Relaxed structures: Fe4Co2Pt5Ni5

In Fe4Co2Pt5Ni5, one Pt atom in 10 (next to 2 Co, 4 Fe, 2 Ni and 4 Pt) was replaced by Ga, Pd or Ag. All runs used one cell of 32 atoms, in which the atoms and the lattice relaxed.

Fe4Co2Pt5Ni5 (Amm2), spin-polarized, relaxed in r2SCAN:
{"group": "Amm2", "cell": {"a": 3.742, "b": 7.497, "c": 14.387}, "sites": [["Co", "2a", 0, 0, 0.8757], ["Co", "2b", 0.5, 0, 0.4942], ["Fe", "4d", 0, 0.2423, 0.7598], ["Fe", "4d", 0, 0.2477, 0.4907], ["Ni", "2a", 0, 0, 0.3791], ["Ni", "2b", 0.5, 0, 0.7576], ["Ni", "2b", 0.5, 0, 0.9914], ["Ni", "4e", 0.5, 0.2475, 0.8768], ["Pt", "2a", 0, 0, 0.1184], ["Pt", "2a", 0, 0, 0.6261], ["Pt", "2b", 0.5, 0, 0.2591], ["Pt", "4e", 0.5, 0.2481, 0.6219]]}

Fe4Co2Pt5Ni5 (Amm2), spin-polarized, relaxed in PBEsol:
{"group": "Amm2", "cell": {"a": 3.718, "b": 7.42, "c": 14.245}, "sites": [["Co", "2a", 0, 0, 0.4925], ["Co", "2b", 0.5, 0, 0.8754], ["Fe", "4e", 0.5, 0.2409, 0.7599], ["Fe", "4e", 0.5, 0.2491, 0.4904], ["Ni", "2a", 0, 0, 0.757], ["Ni", "2a", 0, 0, 0.992], ["Ni", "2b", 0.5, 0, 0.3803], ["Ni", "4d", 0, 0.244, 0.8772], ["Pt", "2a", 0, 0, 0.26], ["Pt", "2b", 0.5, 0, 0.1197], ["Pt", "2b", 0.5, 0, 0.624], ["Pt", "4d", 0, 0.2478, 0.622]]}

Ga substituting for Pt (next to 2 Co, 4 Fe, 2 Ni and 4 Pt) in Fe4Co2Pt5Ni5 (Amm2), 1 in 10, spin-polarized, relaxed in r2SCAN:
32
Lattice="0 7.4625 0 7.4008 0 0 -3.7004 3.7312 -7.2734" pbc="T T T"
Pt 0 3.731 -5.558
Pt 3.7 3.731 -5.56
Pt -1.796 5.651 -5.483
Pt 1.796 5.651 -5.483
Pt -1.796 9.274 -5.483
Pt 1.796 9.274 -5.483
Ga 0 7.462 -5.449
Pt 3.7 7.462 -5.447
Fe 0 1.82 -3.46
Fe 3.7 1.805 -3.502
Pt 1.852 3.731 -3.516
Pt 5.548 3.731 -3.516
Fe 0 5.643 -3.46
Fe 3.7 5.657 -3.502
Ni 1.839 7.462 -3.519
Ni 5.562 7.462 -3.519
Ni 1.85 1.84 -1.794
Ni 5.55 1.84 -1.794
Ni 0 3.731 -1.754
Ni 3.7 3.731 -1.759
Ni 1.85 5.622 -1.794
Ni 5.55 5.622 -1.794
Co 0 7.462 -1.806
Co 3.7 7.462 -1.811
Fe 3.7 1.862 -0.166
Fe 3.7 5.6 -0.166
Fe 0 1.884 -0.13
Co 1.839 3.731 -0.104
Co 5.562 3.731 -0.104
Fe 0 5.578 -0.13
Ni 1.849 7.462 -0.116
Ni 5.552 7.462 -0.116

Ga substituting for Pt (next to 2 Co, 4 Fe, 2 Ni and 4 Pt) in Fe4Co2Pt5Ni5 (Amm2), 1 in 10, spin-polarized, relaxed in PBEsol:
32
Lattice="0 7.3752 0 7.3748 0 0 -3.6874 3.6876 -7.188" pbc="T T T"
Pt 0 3.688 -5.475
Pt 3.687 3.688 -5.472
Pt -1.793 5.588 -5.421
Pt 1.793 5.588 -5.421
Ga 0 7.375 -5.412
Pt 3.687 7.375 -5.418
Pt -1.793 9.163 -5.421
Pt 1.793 9.163 -5.421
Pt 1.847 3.688 -3.463
Pt 5.528 3.688 -3.463
Fe 3.687 5.607 -3.458
Ni 1.843 7.375 -3.48
Ni 5.532 7.375 -3.48
Fe 3.687 9.144 -3.458
Fe 0 1.787 -3.429
Fe 0 5.588 -3.429
Ni 1.842 1.798 -1.765
Ni 5.533 1.798 -1.765
Ni 1.842 5.578 -1.765
Ni 5.533 5.578 -1.765
Co 0 7.375 -1.793
Co 3.687 7.375 -1.779
Ni 0 3.688 -1.735
Ni 3.687 3.688 -1.726
Fe 3.687 1.837 -0.16
Fe 3.687 5.538 -0.16
Fe 0 1.852 -0.132
Co 1.828 3.688 -0.121
Co 5.546 3.688 -0.121
Fe 0 5.524 -0.132
Ni 1.843 7.375 -0.107
Ni 5.532 7.375 -0.107

Pd substituting for Pt (next to 2 Co, 4 Fe, 2 Ni and 4 Pt) in Fe4Co2Pt5Ni5 (Amm2), 1 in 10, spin-polarized, relaxed in r2SCAN:
32
Lattice="0 7.4915 0 7.4742 0 0 -3.7371 3.7458 -7.197" pbc="T T T"
Pt 0 3.746 -5.486
Pt 3.737 3.746 -5.498
Pt -1.862 5.639 -5.442
Pt 1.862 5.639 -5.442
Pd 0 7.492 -5.391
Pt 3.737 7.492 -5.372
Pt -1.862 9.344 -5.442
Pt 1.862 9.344 -5.442
Fe 0 1.814 -3.459
Fe 3.737 1.819 -3.458
Pt 1.873 3.746 -3.468
Pt 5.601 3.746 -3.468
Fe 0 5.677 -3.459
Fe 3.737 5.672 -3.458
Ni 1.87 7.492 -3.488
Ni 5.604 7.492 -3.488
Ni 1.869 1.854 -1.773
Ni 5.605 1.854 -1.773
Ni 1.869 5.637 -1.773
Ni 5.605 5.637 -1.773
Co 0 7.492 -1.796
Co 3.737 7.492 -1.791
Ni 0 3.746 -1.746
Ni 3.737 3.746 -1.725
Fe 0 1.893 -0.135
Fe 3.737 1.879 -0.135
Co 1.86 3.746 -0.084
Co 5.614 3.746 -0.084
Fe 0 5.598 -0.135
Fe 3.737 5.612 -0.135
Ni 1.87 7.492 -0.123
Ni 5.604 7.492 -0.123

Pd substituting for Pt (next to 2 Co, 4 Fe, 2 Ni and 4 Pt) in Fe4Co2Pt5Ni5 (Amm2), 1 in 10, spin-polarized, relaxed in PBEsol:
32
Lattice="0 7.4102 0 7.4231 0 0 -3.7115 3.7051 -7.1318" pbc="T T T"
Pt 0 3.705 -5.422
Pt 3.712 3.705 -5.428
Pt -1.849 5.58 -5.391
Pt 1.849 5.58 -5.391
Pd 0 7.41 -5.365
Pt 3.712 7.41 -5.36
Pt -1.849 9.24 -5.391
Pt 1.849 9.24 -5.391
Ni 1.859 7.41 -3.464
Ni 5.564 7.41 -3.464
Fe 0 1.785 -3.426
Fe 3.712 1.785 -3.426
Pt 1.859 3.705 -3.424
Pt 5.564 3.705 -3.424
Fe 0 5.625 -3.426
Fe 3.712 5.625 -3.426
Ni 1.856 1.808 -1.752
Ni 5.567 1.808 -1.752
Ni 1.856 5.602 -1.752
Ni 5.567 5.602 -1.752
Co 0 7.41 -1.784
Co 3.712 7.41 -1.777
Ni 0 3.705 -1.712
Ni 3.712 3.705 -1.696
Fe 0 1.862 -0.136
Fe 3.712 1.854 -0.135
Co 1.845 3.705 -0.107
Co 5.578 3.705 -0.107
Fe 0 5.548 -0.136
Fe 3.712 5.556 -0.135
Ni 1.857 7.41 -0.114
Ni 5.566 7.41 -0.114

Ag substituting for Pt (next to 2 Co, 4 Fe, 2 Ni and 4 Pt) in Fe4Co2Pt5Ni5 (Amm2), 1 in 10, spin-polarized, relaxed in r2SCAN:
32
Lattice="0 7.5128 0 7.4634 0 0 -3.7317 3.7564 -7.2213" pbc="T T T"
Pt 0 3.756 -5.496
Pt 3.732 3.756 -5.532
Pt -1.864 5.647 -5.462
Pt 1.864 5.647 -5.462
Pt -1.864 9.378 -5.462
Pt 1.864 9.378 -5.462
Ag 0 7.513 -5.411
Pt 3.732 7.513 -5.379
Fe 3.732 1.827 -3.47
Pt 1.881 3.756 -3.478
Pt 5.582 3.756 -3.478
Fe 3.732 5.685 -3.47
Ni 1.879 7.513 -3.487
Ni 5.584 7.513 -3.487
Fe 0 1.843 -3.444
Fe 0 5.67 -3.444
Ni 1.868 1.859 -1.78
Ni 5.595 1.859 -1.78
Ni 0 3.756 -1.76
Ni 1.868 5.654 -1.78
Ni 5.595 5.654 -1.78
Co 0 7.513 -1.812
Co 3.732 7.513 -1.804
Ni 3.732 3.756 -1.703
Fe 3.732 1.847 -0.154
Fe 3.732 5.666 -0.154
Fe 0 1.905 -0.141
Co 1.825 3.756 -0.093
Co 5.638 3.756 -0.093
Fe 0 5.608 -0.141
Ni 1.869 7.513 -0.128
Ni 5.594 7.513 -0.128

Ag substituting for Pt (next to 2 Co, 4 Fe, 2 Ni and 4 Pt) in Fe4Co2Pt5Ni5 (Amm2), 1 in 10, spin-polarized, relaxed in PBEsol:
32
Lattice="0 7.4283 0 7.4243 0 0 -3.7121 3.7141 -7.1437" pbc="T T T"
Pt 0 3.714 -5.423
Pt 3.712 3.714 -5.447
Pt -1.857 5.587 -5.401
Pt 1.857 5.587 -5.401
Ag 0 7.428 -5.375
Pt 3.712 7.428 -5.369
Pt -1.857 9.27 -5.401
Pt 1.857 9.27 -5.401
Ni 1.875 7.428 -3.458
Ni 5.549 7.428 -3.458
Fe 0 1.813 -3.408
Fe 3.712 1.791 -3.431
Pt 1.869 3.714 -3.426
Pt 5.556 3.714 -3.426
Fe 0 5.615 -3.408
Fe 3.712 5.638 -3.431
Ni 1.859 1.81 -1.755
Ni 5.566 1.81 -1.755
Ni 1.859 5.619 -1.755
Ni 5.566 5.619 -1.755
Co 0 7.428 -1.8
Co 3.712 7.428 -1.781
Ni 0 3.714 -1.726
Ni 3.712 3.714 -1.675
Fe 3.712 1.826 -0.15
Fe 0 1.87 -0.143
Co 1.81 3.714 -0.121
Co 5.615 3.714 -0.121
Fe 0 5.558 -0.143
Fe 3.712 5.602 -0.15
Ni 1.859 7.428 -0.117
Ni 5.565 7.428 -0.117
